Tetragonal Ca2AuGa from first principles

The starting structure is a calculated one from the Alexandria database (agm001136193).

Method
The geometry is from PBEsol (our DFT code, 420 eV cutoff) under symmetry constraints. Single-point runs followed with the hybrid HSE06 (our DFT code) and the hybrid HISS+SOC (our DFT code). Values from the machine-learned potential PET-OMat-S follow a separate relaxation.

Computing times, on virtual CPUs of a shared AMD EPYC server
Method | k-points | One run
PBEsol (our DFT code) | 10×10×5 | 24 s on 1 CPU
mBEEF (VASP) | 10×10×5 | not given
r2SCAN (our DFT code) | 10×10×5 | 19 s on 1 CPU
HSE06 (our DFT code) | 10×10×5 | 57 s on 4 CPUs
HISS+SOC (our DFT code) | 10×10×5 | 2.1 min on 16 CPUs
PET-OMat-S | n/a | under 1 s on 1 CPU
One run is the wall time to compute the 4-atom cell from scratch, at fixed geometry with those k-points, plus any analysis of its bands, orbitals and charges, which differs between methods.

The Fermi velocity is from interpolated bands, which at times puts it 10 to 20% too low. HSE06 tends to make a metal's bands too wide and its moments too large, so a GGA is often nearer to measurement. HISS+SOC tends to make a metal's bands too wide and its moments too large, so a GGA is often nearer to measurement. HISS is a doubly range-separated hybrid on PBE, with exact exchange only at middle range. The density of states is a broadened average over interpolated bands, and can be 20% or more from the value at the Fermi level itself.

Structure
Tetragonal, P4/mmm (No. 123), with a = 3.569 Å, c = 7.300 Å
Ca 2g (0, 0, 0.242)
Ga 1d (1/2, 1/2, 1/2)
Au 1c (1/2, 1/2, 0)

Properties
Formation energy (eV/atom): PBEsol gives −0.593, PET-OMat-S gives −0.627
Volume per atom (Å³): PBEsol gives 23.25, PET-OMat-S gives 24.45
Bulk modulus (GPa): PBEsol gives 48, PET-OMat-S gives 45
Density of states at E_F (states/eV per atom): PBEsol gives 0.55, HSE06 gives 0.45, HISS+SOC gives 0.41
Shear modulus (GPa): PBEsol gives 24, PET-OMat-S gives 25
Debye temperature from elasticity (K): PBEsol gives 231, PET-OMat-S gives 236
Highest phonon at Γ (cm⁻¹): PBEsol gives 198, PET-OMat-S gives 196
Mean Fermi velocity (10⁵ m/s): PBEsol gives 5.5, HSE06 gives 6.8, HISS+SOC gives 7.0

It has no band gap in PBEsol. It has none in HSE06 or HISS+SOC either. With 13×13×6 k-points in place of 10×10×5, PBEsol gives a mean Fermi velocity of 6.2 × 10⁵ m/s.

Stability
At 0 K, PBEsol finds no imaginary vibration at the zone centre.